Crystal record: NiPd2Fe (P4/mmm)

This crystal was modelled from Ni3Fe (Pm-3m) by replacing 66.7% of the Ni by Pd in an ordered pattern.

PBEsol: plane-wave DFT (VASP), gave the structure
HSE06: hybrid DFT (our DFT code), at the PBEsol geometry
optB88-vdW+SOC: plane-wave DFT (VASP), at the PBEsol geometry

Computing times, on virtual CPUs of a shared Intel Xeon server
Method | k-points | One run
PBEsol (VASP) | 11×11×11 | not given
optB88-vdW+SOC (VASP) | 11×11×11 | not given
MVS (VASP) | 11×11×11 | not given
r2SCAN (our DFT code) | 11×11×11 | 80 s on 1 CPU
HSE06 (our DFT code) | 9×9×9 | 60 s on 8 CPUs
HSE03 (our DFT code) | 9×9×9 | 1.7 min on 8 CPUs
PBEsol+DMFT (w2dynamics) | 16×16×16 | not given
One run is the wall time to compute the 4-atom cell from scratch, at fixed geometry with those k-points, plus any analysis of its bands, orbitals and charges, which differs between methods. DMFT's k-points and times are for primitive cells, which can have fewer atoms, and one run covers its bands and all the iterations of its loop.

The anisotropy is the energy with the spins across an axis, as a mean over such directions, less that with them along it. Here that axis is the crystal's main axis of symmetry. It is the spin-orbit part alone, with no dipolar or shape energy, for a perfectly ordered crystal at 0 K, from the magnetic force theorem on a finer k-mesh than the one listed (in the first method, 17×17×18). In tests on 17 metals, PBEsol gave the measured sign for 16, but came within a factor of two for only 10. HSE06 tends to make a metal's bands too wide and its moments too large, so a GGA is often nearer to measurement. The spins were started parallel, and another order may lie lower.

The crystal is tetragonal (P4/mmm). Its primitive cell in POSCAR format:
NiPd2Fe
1.0
-3.7758 0 0
0 -3.7758 0
0 0 3.6299
Fe Pd Ni
1 2 1
Direct
0 0 0
0 0.5 0.5
0.5 0 0.5
0.5 0.5 0

Property | Method and value
Formation energy (eV/atom) | PBEsol gives −0.053
Spin moment per atom (μB) | PBEsol gives 1.13, HSE06 gives 1.32, optB88-vdW+SOC gives 1.11
Volume per atom (Å³) | PBEsol gives 12.94
Magnetocrystalline anisotropy (positive for an easy axis), in meV/atom | PBEsol gives −0.039

It has no band gap in PBEsol, and the states at the Fermi level are mainly Fe d, Ni d and Pd d. It has none in HSE06 or HSE03 either. Dynamical mean-field theory (PBEsol+DMFT in w2dynamics; U = 6.6 eV and J = 0.82 eV on Fe d; U = 8.5 eV and J = 0.93 eV on Ni d; U = 5.1 eV and J = 0.7 eV on Pd d) describes the paramagnet at 600 K. Such results depend on U and J. The paramagnet is a metal whose carriers scatter strongly off the large moments of Fe, so no mass enhancement is given. It has unscreened d moments of up to 2.9 μB.

At 0 K, PBEsol finds no imaginary vibration at the zone centre.